Relaxed structures: Ti3MoAl8

One point defect at a time was put into Ti3MoAl8: Al vacancy (site 4 of 8); Al vacancy (site 6 of 8); B interstitial. The perfect cell has 24 atoms. Its lattice was held, and the atoms relaxed.

A neutral Al vacancy (site 4 of 8) in Ti3MoAl8 (Imm2), 24-atom cell, relaxed in PBEsol (VASP):
23
Lattice="-3.9094 3.9163 0 -3.9094 -3.9163 0 1.9547 1.9582 12.0461" pbc="T T T"
Al -1.955 0 0.024
Ti -3.917 -0.005 1.877
Ti -3.901 3.922 1.877
Al -5.864 1.957 2.061
Al -1.955 1.959 2.061
Al -3.909 1.958 3.945
Al -3.909 -1.958 3.983
Ti -5.864 0 4.141
Ti -1.955 0 4.152
Al -3.911 0.027 6.085
Al -5.844 1.958 6.062
Al -1.975 1.958 6.062
Al -3.908 3.89 6.085
Ti -1.955 0 7.966
Ti -1.955 3.916 7.959
Al 0 1.958 8.122
Al -3.919 0.225 9.832
Al -3.9 3.691 9.832
Mo -2.121 -1.94 10.189
Mo -1.788 1.94 10.189
Al -3.909 1.958 11.948
Al -1.955 0 12.009
Al -1.955 3.916 11.999

A neutral Al vacancy (site 6 of 8) in Ti3MoAl8 (Imm2), 24-atom cell, relaxed in PBEsol (VASP):
23
Lattice="-3.9094 3.9163 0 -3.9094 -3.9163 0 1.9547 1.9582 12.0461" pbc="T T T"
Ti -3.853 -0.001 1.877
Ti -0.057 0.001 1.877
Al -5.863 1.922 2.029
Al -1.956 1.995 2.029
Al -3.909 -1.958 3.926
Al -3.909 1.958 3.929
Ti -5.864 0 4.105
Ti -1.955 0 4.132
Al -3.91 -0.004 6.044
Al 0.001 0.004 6.044
Al -5.866 1.954 6.023
Al -1.953 1.962 6.023
Ti -1.955 0 7.929
Ti -1.955 3.916 7.921
Al -3.909 1.958 8.162
Al 0 1.958 8.178
Al -3.918 0.007 9.999
Al -3.901 3.909 9.999
Mo -2.023 1.943 10.197
Mo -5.795 1.974 10.197
Al -1.955 0 12.025
Al 0 1.958 11.964
Al -1.955 3.916 12.017

A neutral B interstitial in Ti3MoAl8 (Imm2), 24-atom cell, relaxed in PBEsol (VASP):
25
Lattice="-3.9094 3.9163 0 -3.9094 -3.9163 0 1.9547 1.9582 12.0461" pbc="T T T"
Ti -4.044 0.009 1.816
Ti -3.775 3.907 1.816
B -1.955 0 2.05
Al -5.866 1.883 2.085
Al -1.953 2.033 2.085
Al -3.909 -1.958 3.99
Al -3.909 1.958 3.981
Ti -5.864 0 4.171
Ti -1.955 0 4.225
Al -3.926 0.001 6.071
Al -5.858 1.96 6.054
Al -1.961 1.957 6.054
Al -3.893 3.915 6.071
Ti -1.955 0 7.929
Ti -1.955 3.916 7.926
Al 0 1.958 8.139
Al -3.909 1.958 8.156
Al -3.996 0.042 9.935
Al -3.823 3.874 9.935
Mo -2.046 -1.813 10.196
Mo -1.863 1.813 10.196
Al -3.909 1.958 11.862
Al -1.955 3.916 11.918
Al -1.955 0 12.03
Al 0 1.958 12.009
